Relaxed structures: Si2CGe

In Si2CGe, one Ge atom in 8 (site 3 of 4) was replaced by As, Sb or Bi. All runs used one cell of 32 atoms, in which the atoms and the lattice relaxed.

Si2CGe (Cm), relaxed in PBE (VASP):
{"group": "Cm", "cell": {"a": 13.278, "b": 3.459, "c": 12.061, "beta": 118.56}, "sites": [["C", "2a", 0.1715, 0, 0.2627], ["C", "2a", 0.1924, 0.5, 0.5027], ["C", "2a", 0.4277, 0.5, 0.8047], ["C", "2a", 0.455, 0, 0.0483], ["Ge", "2a", 0.1885, 0.5, 0.0145], ["Ge", "2a", 0.1909, 0, 0.7589], ["Ge", "2a", 0.4282, 0, 0.5502], ["Ge", "2a", 0.4325, 0.5, 0.2938], ["Si", "2a", 0.0064, 0, 0.1475], ["Si", "2a", 0.0292, 0.5, 0.4342], ["Si", "2a", 0.225, 0, 0.4419], ["Si", "2a", 0.2294, 0.5, 0.2284], ["Si", "2a", 0.2618, 0.5, 0.6862], ["Si", "2a", 0.29, 0, 0.98], ["Si", "2a", 0.4785, 0, 0.9014], ["Si", "2a", 0.4931, 0.5, 0.6946]]}

As substituting for Ge (site 3 of 4) in Si2CGe (Cm), 1 in 8, relaxed in PBE (VASP):
32
Lattice="-6.625 1.7473 -0.0092 -0.0009 6.9855 -0.0006 -0.8693 -1.7453 -10.5346" pbc="T T T"
Si -4.799 1.748 -10.361
Si -4.823 5.241 -10.357
Si -1.157 -0.003 -9.493
Si -1.149 3.5 -9.497
C -1.044 1.745 -8.486
C -1.024 5.245 -8.484
As -4.823 1.746 -7.978
Ge -4.779 5.24 -8.011
Si -2.511 1.746 -7.286
Si -2.525 5.24 -7.321
Si -6.159 3.538 -7.238
Si -6.157 6.941 -7.237
Ge -2.517 -0.015 -5.804
Ge -2.511 3.508 -5.808
C -6.282 3.479 -5.31
C -6.284 7.001 -5.309
Si -0.441 0.003 -4.657
Si -0.434 3.49 -4.672
Si -4.516 3.491 -4.568
Si -4.52 6.989 -4.564
Ge -4.043 1.749 -3.098
Ge -4.046 5.24 -3.101
C -0.767 0.004 -2.758
C -0.759 3.489 -2.772
Si -1.722 1.753 -2.421
Si -1.721 5.233 -2.423
Si -5.869 1.746 -1.545
Si -5.868 5.242 -1.546
C -5.737 3.495 -0.5
C -5.752 6.987 -0.522
Ge -2.407 1.736 -0.153
Ge -2.407 5.25 -0.152

Sb substituting for Ge (site 3 of 4) in Si2CGe (Cm), 1 in 8, relaxed in PBE (VASP):
32
Lattice="-6.6845 1.7448 -0.0093 -0.0001 6.9787 0.0005 -0.8778 -1.7454 -10.6109" pbc="T T T"
Si -4.841 1.741 -10.595
Si -4.886 5.237 -10.425
Si -1.155 -0.003 -9.571
Si -1.172 3.493 -9.572
C -1.021 1.76 -8.552
C -1.056 5.22 -8.544
Sb -4.818 1.729 -8.059
Ge -4.811 5.242 -8.077
Si -2.557 5.234 -7.38
Si -2.419 1.747 -7.296
Si -6.251 3.618 -7.244
Si -6.292 6.841 -7.242
Ge -2.514 -0.031 -5.824
Ge -2.522 3.521 -5.821
C -6.348 3.499 -5.314
C -6.335 6.968 -5.313
Si -0.431 -0.007 -4.681
Si -0.448 3.495 -4.664
Si -4.562 3.487 -4.6
Si -4.55 6.982 -4.603
Ge -4.08 1.746 -3.114
Ge -4.084 5.234 -3.119
C -0.77 -0.003 -2.791
C -0.781 3.492 -2.771
Si -1.737 1.737 -2.442
Si -1.746 5.241 -2.44
Si -5.938 1.739 -1.571
Si -5.937 5.239 -1.566
C -5.815 3.488 -0.539
C -5.811 6.981 -0.52
Ge -2.416 1.713 -0.173
Ge -2.428 5.267 -0.172

Bi substituting for Ge (site 3 of 4) in Si2CGe (Cm), 1 in 8, relaxed in PBE (VASP):
32
Lattice="-6.7879 1.6883 0.0268 0.0003 6.7541 0.001 -0.8343 -1.69 -10.7512" pbc="T T T"
Si -4.856 1.676 -10.625
Si -4.889 5.075 -10.576
Si -1.146 3.38 -9.763
Si -1.07 -0.005 -9.724
C -0.995 1.71 -8.701
C -1.009 5.043 -8.683
Ge -4.704 5.061 -8.252
Bi -4.974 1.692 -8.017
Si -2.449 1.692 -7.494
Si -2.502 5.057 -7.507
Si -6.566 3.88 -7.197
Si -6.562 6.253 -7.201
Ge -2.504 -0.011 -5.901
Ge -2.497 3.383 -5.883
C -6.405 3.396 -5.309
C -6.383 6.734 -5.311
Si -0.412 -0.006 -4.737
Si -4.584 3.37 -4.708
Si -0.437 3.381 -4.664
Si -4.566 6.761 -4.7
Ge -4.102 1.692 -3.121
Ge -4.112 5.062 -3.138
C -0.748 -0.002 -2.836
C -0.767 3.377 -2.779
Si -1.764 5.072 -2.455
Si -1.754 1.68 -2.431
Si -5.996 1.687 -1.588
Si -5.995 5.066 -1.572
C -5.864 3.37 -0.517
C -5.88 6.76 -0.502
Ge -2.404 1.669 -0.152
Ge -2.455 5.085 -0.195
